Relaxed structures: In3GaPAs3

In In3GaPAs3, one As atom in 12 (next to 4 In) was replaced by C, Ge or Sb. All runs used one cell of 32 atoms, in which the atoms and the lattice relaxed.

In3GaPAs3 (P1), relaxed in r2SCAN+rVV10:
32
Lattice="-6.946 -6.2725 -0.0104 -5.6962 2.0935 -7.1599 8.199 -2.0917 -7.1364" pbc="T T T"
As -4.38 -6.271 -14.187
Ga -3.842 -4.18 -12.913
As -1.423 -4.181 -12.521
In -0.603 -2.089 -11.212
P -5.026 -4.18 -10.839
P 1.921 -2.09 -10.828
In -4.454 -6.271 -9.442
In 2.493 -4.181 -9.431
In -4.455 -2.088 -9.442
As -1.881 -6.273 -8.954
As -8.828 -4.18 -8.966
As -1.882 -2.09 -8.955
In -1.263 -4.181 -7.554
In -8.21 -2.088 -7.565
In -1.264 0.002 -7.554
In 5.684 -2.091 -7.543
As -5.632 -6.272 -7.039
As 1.315 -4.182 -7.028
As -5.633 -2.09 -7.04
Ga -5.093 -4.18 -5.765
Ga 1.853 -2.09 -5.754
Ga -5.094 0.002 -5.766
As -2.675 -4.182 -5.373
As 4.272 -2.092 -5.362
As -2.675 0.001 -5.374
In -1.854 -6.272 -4.063
In -8.802 -4.18 -4.075
In -1.855 -2.09 -4.064
P -6.278 -4.181 -3.691
P 0.669 -2.091 -3.68
In -5.705 -6.272 -2.294
As -3.133 -2.091 -1.807

In3GaPAs3 (started in P1), relaxed in HSE06:
{"group": "Cm", "cell": {"a": 13.957, "b": 4.204, "c": 7.288, "beta": 99.83}, "sites": [["As", "2a", 0.2484, 0.5, 0.252], ["As", "2a", 0.2595, 0, 0.7506], ["As", "2a", 0.4944, 0.5, 0.9841], ["Ga", "2a", 0.4391, 0, 0.8051], ["In", "2a", 0.1846, 0.5, 0.5676], ["In", "2a", 0.1863, 0, 0.0568], ["In", "2a", 0.4395, 0.5, 0.32], ["P", "2a", 0.4984, 0, 0.5139]]}

C substituting for As (next to 4 In) in In3GaPAs3 (P1), 1 in 12, relaxed in r2SCAN:
32
Lattice="-6.9146 -6.2187 -0.0145 -5.6725 2.0729 -7.1124 8.1465 -2.0615 -7.0717" pbc="T T T"
As -4.46 -6.174 -14.095
Ga -3.827 -4.113 -12.821
As -1.423 -4.163 -12.349
In -0.565 -2.009 -11.125
In -0.795 -6.199 -10.787
P -4.967 -4.194 -10.729
P 1.952 -2.014 -10.7
In -4.429 -2.073 -9.392
In -4.073 -6.209 -9.315
In 2.475 -4.142 -9.348
C -1.9 -6.209 -8.887
As -8.798 -4.143 -8.9
As -1.867 -2.117 -8.869
In -1.364 -4.433 -7.703
In 5.563 -1.764 -7.697
In -8.168 -2.053 -7.468
In -1.224 -0.009 -7.471
As -5.557 -6.218 -7.034
As 1.208 -4.159 -7
As -5.596 -2.08 -6.984
Ga -5.106 -4.174 -5.686
Ga 1.81 -2.076 -5.724
Ga -5.088 0.021 -5.732
As -2.664 -4.19 -5.403
As 4.248 -2.066 -5.419
As -2.672 0.072 -5.3
In -1.879 -2.092 -4.074
In -1.817 -6.249 -4.029
P 0.639 -2.065 -3.654
P -6.344 -4.145 -3.641
In -5.699 -6.203 -2.261
As -3.107 -2.024 -1.777

C substituting for As (next to 4 In) in In3GaPAs3 (P1), 1 in 12, relaxed in PBEsol:
32
Lattice="-6.8875 -6.1997 -0.0137 -5.6489 2.0661 -7.0872 8.1094 -2.0486 -7.0422" pbc="T T T"
As -4.45 -6.149 -14.038
Ga -3.815 -4.093 -12.773
As -1.417 -4.146 -12.295
In -0.559 -1.997 -11.081
In -0.795 -6.173 -10.739
P -4.948 -4.182 -10.684
P 1.945 -2.001 -10.651
In -4.416 -2.064 -9.362
In -4.057 -6.185 -9.28
In 2.46 -4.124 -9.31
C -1.897 -6.185 -8.852
As -8.765 -4.129 -8.869
As -1.862 -2.109 -8.834
In -1.366 -4.418 -7.676
In 5.536 -1.748 -7.67
In -8.133 -2.048 -7.439
In -1.219 -0.006 -7.444
As -5.532 -6.197 -7.012
As 1.194 -4.14 -6.974
As -5.569 -2.075 -6.959
Ga -5.091 -4.161 -5.661
Ga 1.794 -2.066 -5.701
Ga -5.071 0.021 -5.713
As -2.652 -4.176 -5.382
As 4.229 -2.059 -5.401
As -2.659 0.079 -5.279
In -1.874 -2.082 -4.06
In -1.808 -6.229 -4.016
P -6.324 -4.131 -3.622
P 0.631 -2.055 -3.634
In -5.681 -6.182 -2.251
As -3.093 -2.017 -1.765

C substituting for As (next to 4 In) in In3GaPAs3 (P1), 1 in 12, relaxed in r2SCAN+rVV10:
32
Lattice="-6.8891 -6.1909 -0.0151 -5.6523 2.0638 -7.0832 8.1177 -2.0544 -7.0433" pbc="T T T"
As -4.444 -6.149 -14.036
Ga -3.812 -4.096 -12.771
As -1.418 -4.146 -12.298
In -0.56 -2.001 -11.079
In -0.789 -6.174 -10.743
P -4.949 -4.178 -10.685
P 1.947 -2.006 -10.656
In -4.414 -2.064 -9.353
In -4.057 -6.182 -9.277
In 2.467 -4.127 -9.308
C -1.892 -6.183 -8.852
As -8.767 -4.124 -8.866
As -1.86 -2.107 -8.833
In -1.359 -4.413 -7.672
In 5.545 -1.759 -7.665
In -8.136 -2.045 -7.435
In -1.218 -0.009 -7.44
As -5.535 -6.191 -7.009
As 1.202 -4.14 -6.972
As -5.573 -2.072 -6.955
Ga -5.088 -4.157 -5.664
Ga 1.802 -2.068 -5.703
Ga -5.071 0.021 -5.71
As -2.655 -4.173 -5.382
As 4.23 -2.06 -5.4
As -2.664 0.074 -5.279
In -1.872 -2.083 -4.059
In -1.808 -6.225 -4.015
P -6.322 -4.126 -3.628
P 0.636 -2.056 -3.64
In -5.679 -6.176 -2.25
As -3.094 -2.016 -1.769

C substituting for As (next to 4 In) in In3GaPAs3 (P1), 1 in 12, relaxed in HSE06:
32
Lattice="-6.9068 -6.227 -0.0099 -5.6584 2.0725 -7.1129 8.1459 -2.0685 -7.09" pbc="T T T"
As -4.437 -6.19 -14.114
Ga -3.812 -4.127 -12.834
As -1.397 -4.173 -12.363
In -0.553 -2.019 -11.134
In -0.786 -6.215 -10.796
P -4.947 -4.203 -10.732
P 1.965 -2.022 -10.71
In 2.48 -4.154 -9.366
In -4.416 -2.082 -9.4
In -4.058 -6.223 -9.325
C -1.885 -6.22 -8.899
As -8.777 -4.151 -8.902
As -1.851 -2.123 -8.877
In -1.36 -4.447 -7.718
In 5.559 -1.77 -7.718
In -8.157 -2.06 -7.472
In -1.219 -0.014 -7.48
As -5.541 -6.229 -7.044
As 1.216 -4.166 -7.018
As -5.581 -2.086 -6.992
Ga -5.1 -4.184 -5.689
Ga 1.811 -2.083 -5.733
Ga -5.081 0.015 -5.732
As -2.645 -4.196 -5.41
As 4.259 -2.067 -5.431
As -2.653 0.071 -5.301
In -1.874 -2.099 -4.074
In -1.812 -6.26 -4.031
P 0.645 -2.07 -3.653
P -6.331 -4.152 -3.633
In -5.693 -6.215 -2.261
As -3.099 -2.025 -1.777

Ge substituting for As (next to 4 In) in In3GaPAs3 (P1), 1 in 12, relaxed in r2SCAN:
32
Lattice="-7.0017 -6.2806 -0.0229 -5.7528 2.0941 -7.2007 8.249 -2.0912 -7.1518" pbc="T T T"
As -4.445 -6.289 -14.245
Ga -3.9 -4.181 -12.975
As -1.465 -4.199 -12.587
In -0.638 -2.109 -11.257
P -5.11 -4.185 -10.903
P 1.889 -2.096 -10.875
In -4.465 -6.279 -9.504
In 2.498 -4.182 -9.469
In -4.504 -2.101 -9.5
Ge -1.932 -6.28 -9.007
As -8.922 -4.188 -9.024
As -1.922 -2.104 -8.988
In -1.266 -4.227 -7.599
In -8.281 -2.09 -7.612
In 5.723 -2.046 -7.565
In -1.282 0 -7.581
As -5.702 -6.279 -7.091
As 1.318 -4.171 -7.052
As -5.694 -2.096 -7.087
Ga -5.136 -4.193 -5.806
Ga 1.863 -2.078 -5.77
Ga -5.145 -0.008 -5.788
As -2.705 -4.171 -5.411
As 4.293 -2.099 -5.371
As -2.709 0.002 -5.4
In -1.884 -6.27 -4.09
In -8.869 -4.187 -4.065
In -1.869 -2.084 -4.072
P -6.325 -4.186 -3.731
P 0.666 -2.089 -3.689
In -5.759 -6.271 -2.306
As -3.164 -2.081 -1.812

Ge substituting for As (next to 4 In) in In3GaPAs3 (P1), 1 in 12, relaxed in PBEsol:
32
Lattice="-6.9773 -6.2568 -0.0255 -5.735 2.0856 -7.1781 8.2189 -2.0847 -7.1262" pbc="T T T"
As -4.43 -6.268 -14.201
Ga -3.895 -4.167 -12.933
As -1.464 -4.187 -12.544
In -0.635 -2.105 -11.219
P -5.096 -4.171 -10.865
P 1.878 -2.09 -10.835
In -4.458 -6.257 -9.479
In -4.493 -2.095 -9.472
In 2.486 -4.167 -9.44
Ge -1.931 -6.258 -8.982
As -8.896 -4.173 -8.997
As -1.92 -2.102 -8.958
In -1.258 -4.214 -7.572
In -8.255 -2.081 -7.589
In -1.279 -0.003 -7.557
In 5.706 -2.039 -7.534
As -5.682 -6.256 -7.074
As -5.675 -2.088 -7.068
As 1.316 -4.156 -7.03
Ga -5.124 -4.177 -5.792
Ga 1.851 -2.069 -5.751
Ga -5.132 -0.009 -5.769
As -2.698 -4.154 -5.395
As 4.277 -2.092 -5.351
As -2.701 0.002 -5.381
In -1.875 -6.245 -4.077
In -8.831 -4.172 -4.056
In -1.857 -2.077 -4.058
P -6.302 -4.17 -3.717
P 0.664 -2.082 -3.673
In -5.742 -6.248 -2.302
As -3.156 -2.068 -1.808

Ge substituting for As (next to 4 In) in In3GaPAs3 (P1), 1 in 12, relaxed in r2SCAN+rVV10:
32
Lattice="-6.9759 -6.2522 -0.0237 -5.7325 2.0846 -7.1718 8.2176 -2.0816 -7.1211" pbc="T T T"
As -4.43 -6.261 -14.186
Ga -3.889 -4.163 -12.923
As -1.464 -4.182 -12.535
In -0.636 -2.101 -11.211
P -5.094 -4.166 -10.859
P 1.879 -2.087 -10.829
In -4.453 -6.251 -9.464
In -4.489 -2.092 -9.459
In 2.488 -4.162 -9.428
Ge -1.929 -6.252 -8.972
As -8.891 -4.169 -8.988
As -1.917 -2.096 -8.95
In -1.259 -4.21 -7.567
In -8.251 -2.08 -7.58
In 5.702 -2.035 -7.531
In -1.278 0 -7.549
As -5.682 -6.251 -7.063
As -5.673 -2.086 -7.058
As 1.314 -4.152 -7.022
Ga -5.117 -4.173 -5.786
Ga -5.127 -0.008 -5.765
Ga 1.855 -2.068 -5.748
As -2.698 -4.15 -5.391
As -2.702 0.003 -5.377
As 4.274 -2.09 -5.348
In -1.877 -6.24 -4.074
In -1.859 -2.074 -4.056
In -8.833 -4.168 -4.049
P -6.3 -4.166 -3.717
P 0.665 -2.08 -3.674
In -5.739 -6.242 -2.295
As -3.153 -2.07 -1.805

Sb substituting for As (next to 4 In) in In3GaPAs3 (P1), 1 in 12, relaxed in r2SCAN:
32
Lattice="-7.0034 -6.3325 -0.0106 -5.7426 2.1127 -7.2219 8.2668 -2.1119 -7.1993" pbc="T T T"
As -4.395 -6.353 -14.301
Ga -3.88 -4.229 -13.025
As -1.437 -4.221 -12.672
In -0.632 -2.148 -11.303
P -5.092 -4.205 -10.946
P 1.906 -2.129 -10.937
In -4.607 -6.334 -9.55
In 2.509 -4.218 -9.518
In -4.492 -2.11 -9.523
As -8.905 -4.221 -9.053
Sb -1.886 -6.332 -9.027
As -1.903 -2.096 -9.031
In -8.278 -2.116 -7.66
In -1.288 0.008 -7.638
In -1.235 -4.117 -7.542
In 5.755 -2.214 -7.525
As -5.705 -6.329 -7.091
As 1.357 -4.206 -7.075
As -5.685 -2.108 -7.106
Ga -5.117 -4.212 -5.83
Ga 1.885 -2.102 -5.796
Ga -5.126 -0.006 -5.808
As -2.694 -4.189 -5.389
As 4.31 -2.124 -5.359
As -2.689 -0.021 -5.44
In -8.811 -4.223 -4.224
In -1.882 -6.315 -4.108
In -1.861 -2.089 -4.072
P -6.297 -4.219 -3.743
P 0.681 -2.111 -3.708
In -5.752 -6.331 -2.321
As -3.167 -2.125 -1.819

Sb substituting for As (next to 4 In) in In3GaPAs3 (P1), 1 in 12, relaxed in PBEsol:
32
Lattice="-6.9868 -6.304 -0.0089 -5.7289 2.1051 -7.2014 8.2484 -2.1018 -7.1792" pbc="T T T"
As -4.383 -6.322 -14.263
Ga -3.875 -4.209 -12.986
As -1.433 -4.202 -12.637
In -0.622 -2.138 -11.27
P -5.079 -4.184 -10.909
P 1.903 -2.117 -10.903
In -4.599 -6.304 -9.52
In 2.501 -4.198 -9.492
In -4.484 -2.099 -9.494
Sb -1.883 -6.303 -9.005
As -8.885 -4.2 -9.03
As -1.9 -2.089 -9.009
In -8.257 -2.103 -7.636
In -1.284 0.009 -7.614
In -1.228 -4.099 -7.515
In 5.744 -2.202 -7.499
As -5.692 -6.3 -7.072
As 1.356 -4.188 -7.057
As -5.672 -2.096 -7.087
Ga -5.109 -4.191 -5.813
Ga 1.877 -2.091 -5.78
Ga -5.119 -0.005 -5.79
As -2.688 -4.169 -5.373
As -2.683 -0.021 -5.425
As 4.3 -2.114 -5.343
In -8.781 -4.203 -4.21
In -1.869 -6.285 -4.093
In -1.846 -2.078 -4.058
P -6.28 -4.2 -3.728
P 0.683 -2.102 -3.695
In -5.741 -6.302 -2.314
As -3.162 -2.112 -1.819

Sb substituting for As (next to 4 In) in In3GaPAs3 (P1), 1 in 12, relaxed in r2SCAN+rVV10:
32
Lattice="-6.9758 -6.3051 -0.0107 -5.7203 2.1037 -7.1922 8.234 -2.1027 -7.1691" pbc="T T T"
As -4.377 -6.325 -14.242
Ga -3.867 -4.212 -12.973
As -1.434 -4.204 -12.622
In -0.629 -2.141 -11.257
P -5.072 -4.186 -10.9
P 1.898 -2.12 -10.892
In -4.591 -6.307 -9.509
In 2.497 -4.2 -9.478
In -4.476 -2.101 -9.482
Sb -1.879 -6.305 -8.99
As -8.87 -4.202 -9.017
As -1.896 -2.088 -8.995
In -8.244 -2.107 -7.629
In -1.283 0.008 -7.606
In -1.229 -4.099 -7.508
In 5.733 -2.204 -7.491
As -5.682 -6.302 -7.061
As -5.662 -2.098 -7.076
As 1.353 -4.188 -7.045
Ga -5.097 -4.194 -5.808
Ga 1.877 -2.093 -5.773
Ga -5.107 -0.007 -5.785
As -2.686 -4.17 -5.365
As -2.68 -0.022 -5.418
As 4.291 -2.115 -5.335
In -8.774 -4.205 -4.209
In -1.874 -6.287 -4.092
In -1.851 -2.079 -4.055
P -6.271 -4.201 -3.728
P 0.68 -2.102 -3.692
In -5.731 -6.303 -2.31
As -3.156 -2.115 -1.813

Sb substituting for As (next to 4 In) in In3GaPAs3 (P1), 1 in 12, relaxed in HSE06:
32
Lattice="-7.009 -6.3346 -0.0124 -5.7472 2.1113 -7.2261 8.2703 -2.1112 -7.2013" pbc="T T T"
As -4.406 -6.355 -14.314
Ga -3.886 -4.232 -13.031
As -1.433 -4.223 -12.676
In -0.631 -2.147 -11.308
P -5.1 -4.207 -10.944
P 1.904 -2.129 -10.935
In -4.611 -6.337 -9.556
In 2.509 -4.22 -9.523
In -4.497 -2.113 -9.529
As -8.915 -4.223 -9.06
Sb -1.893 -6.334 -9.034
As -1.908 -2.097 -9.038
In -8.286 -2.119 -7.667
In -1.24 -4.121 -7.552
In -1.292 0.007 -7.644
In 5.756 -2.212 -7.533
As -5.714 -6.332 -7.101
As 1.35 -4.208 -7.084
As -5.694 -2.11 -7.115
Ga -5.123 -4.214 -5.833
Ga 1.884 -2.103 -5.799
Ga -5.131 -0.008 -5.811
As -2.69 -4.192 -5.392
As 4.319 -2.123 -5.363
As -2.684 -0.021 -5.441
In -8.816 -4.225 -4.223
In -1.883 -6.317 -4.109
In -1.861 -2.091 -4.075
P -6.305 -4.221 -3.738
P 0.678 -2.111 -3.703
In -5.757 -6.334 -2.324
As -3.171 -2.125 -1.823
